Relaxed structures: Ti3Co3GeSi2

One point defect at a time was put into Ti3Co3GeSi2: Si vacancy; Ti-on-Si antisite; Ge-on-Si antisite. The perfect cell has 27 atoms. Its lattice was held, and the atoms relaxed.

Ti3Co3GeSi2 (P31m), relaxed in PBE (VASP):
{"group": "P31m", "cell": {"a": 6.046, "c": 3.773}, "sites": [["Co", "3c", 0, 0.7514, 0.0003], ["Ge", "1a", 0, 0, 0.5003], ["Si", "2b", "1/3", "2/3", 0.9998], ["Ti", "3c", 0, 0.4419, 0.4998]]}

A neutral Si vacancy in Ti3Co3GeSi2 (P31m), 27-atom cell, relaxed in PBE (VASP):
{"group": "R3", "cell": {"a": 10.471, "c": 11.32}, "sites": [["Co", "9b", 0.0782, 0.2492, 0.3311], ["Co", "9b", 0.0784, 0.4991, 0.3333], ["Co", "9b", 0.081, 0.5025, 0.6684], ["Ge", "9b", 0.0048, 0.3371, 0.4998], ["Si", "3a", 0, 0, 0.3255], ["Si", "3a", 0, 0, 0.6737], ["Si", "9b", 0.0012, 0.6563, 0.0005], ["Ti", "9b", 0.1785, 0.1493, 0.8506], ["Ti", "9b", 0.1796, 0.1472, 0.1505], ["Ti", "9b", 0.1827, 0.1437, 0.4994]]}

A neutral Ti-on-Si antisite in Ti3Co3GeSi2 (P31m), 27-atom cell, relaxed in PBE (VASP):
{"group": "R3", "cell": {"a": 10.471, "c": 11.32}, "sites": [["Co", "9b", 0.0766, 0.2492, 0.9987], ["Co", "9b", 0.08, 0.2491, 0.6668], ["Co", "9b", 0.0804, 0.5075, 0.9998], ["Ge", "9b", 0.0042, 0.3346, 0.1664], ["Si", "3a", 0, 0, 0.3418], ["Si", "3a", 0, 0, 0.6598], ["Si", "9b", 0.0193, 0.6704, 0.667], ["Ti", "3a", 0, 0, 0.9992], ["Ti", "9b", 0.1791, 0.7039, 0.1683], ["Ti", "9b", 0.1856, 0.7087, 0.849], ["Ti", "9b", 0.1874, 0.7115, 0.4838]]}

A neutral Ge-on-Si antisite in Ti3Co3GeSi2 (P31m), 27-atom cell, spin-polarized, relaxed in PBE (VASP):
{"group": "R3", "cell": {"a": 10.471, "c": 11.32}, "sites": [["Co", "9b", 0.0765, 0.4958, 0.6666], ["Co", "9b", 0.082, 0.25, 0.6669], ["Co", "9b", 0.0826, 0.5002, 0.9999], ["Ge", "3a", 0, 0, 0.0007], ["Ge", "9b", 0.0001, 0.3326, 0.5], ["Si", "3a", 0, 0, 0.3335], ["Si", "3a", 0, 0, 0.6658], ["Si", "9b", 0.0019, 0.668, 0.6666], ["Ti", "9b", 0.1849, 0.7066, 0.836], ["Ti", "9b", 0.1855, 0.7053, 0.166], ["Ti", "9b", 0.1856, 0.7061, 0.498]]}
